Relaxed structures: Mo3P

In Mo3P, every Mo atom was replaced by Cr, Nb, W or Re. Each began in the structure of Mo3P, and the atoms and the lattice relaxed within its symmetry.

W3P (I-42m), relaxed in PBEsol:
{"group": "I-42m", "cell": {"a": 9.783, "c": 4.816}, "sites": [["P", "8g", 0, 0.2921, 0.5], ["W", "8f", 0, 0.3544, 0], ["W", "8i", 0.0938, 0.0938, 0.7678], ["W", "8i", 0.1999, 0.1999, 0.2719]]}

Nb3P (I-42m), held on the lattice of Mo3P, relaxed in PBEsol:
{"group": "I-42m", "cell": {"a": 9.737, "c": 4.8}, "sites": [["Nb", "8f", 0, 0.358, 0], ["Nb", "8i", 0.0893, 0.0893, 0.7585], ["Nb", "8i", 0.2068, 0.2068, 0.2547], ["P", "8g", 0, 0.2904, 0.5]]}
